Relaxed structures: Al2GaB3N3P3

In Al2GaB3N3P3, one Al atom in 6 was replaced by Si or Pb. All runs used one cell of 36 atoms, in which the atoms and the lattice relaxed.

Si substituting for Al in Al2GaB3N3P3 (P-62m), 1 in 6, relaxed in PBE+D3(BJ) (Quantum ESPRESSO):
{"group": "R3", "cell": {"a": 9.488, "c": 19.154}, "sites": [["Al", "3a", 0, 0, 0.4998], ["Al", "3a", 0, 0, 0.8331], ["Al", "9b", 0.0018, 0.334, 0.8333], ["B", "3a", 0, 0, 0.3334], ["B", "3a", 0, 0, 0.6657], ["B", "3a", 0, 0, 0.9999], ["B", "9b", 0, 0.3332, 0.9999], ["B", "9b", 0.0001, 0.6667, 0.6667], ["Ga", "9b", 0.0002, 0.6683, 0.8334], ["N", "9b", 0.1003, 0.2071, 0.1671], ["N", "9b", 0.1061, 0.2201, 0.4998], ["N", "9b", 0.1067, 0.2203, 0.8331], ["P", "9b", 0.2221, 0.111, 0.9993], ["P", "9b", 0.2221, 0.111, 0.666], ["P", "9b", 0.2222, 0.4445, 0.0014], ["Si", "3a", 0, 0, 0.1679]]}

Pb substituting for Al in Al2GaB3N3P3 (P-62m), 1 in 6, relaxed in PBE+D3(BJ) (Quantum ESPRESSO):
{"group": "R3", "cell": {"a": 9.589, "c": 19.646}, "sites": [["Al", "3a", 0, 0, 0.4986], ["Al", "3a", 0, 0, 0.8321], ["Al", "9b", 0.0064, 0.3346, 0.4957], ["B", "3a", 0, 0, 0.3293], ["B", "3a", 0, 0, 0.6627], ["B", "3a", 0, 0, 0.9989], ["B", "9b", 0.0003, 0.6667, 0.6656], ["B", "9b", 0.0003, 0.3336, 0.6658], ["Ga", "9b", 0.0081, 0.6715, 0.4965], ["N", "9b", 0.0921, 0.5437, 0.8284], ["N", "9b", 0.1055, 0.2192, 0.8313], ["N", "9b", 0.106, 0.2183, 0.4962], ["P", "9b", 0.2213, 0.4426, 0.0045], ["P", "9b", 0.2219, 0.111, 0.9986], ["P", "9b", 0.2222, 0.1111, 0.664], ["Pb", "3a", 0, 0, 0.1938]]}
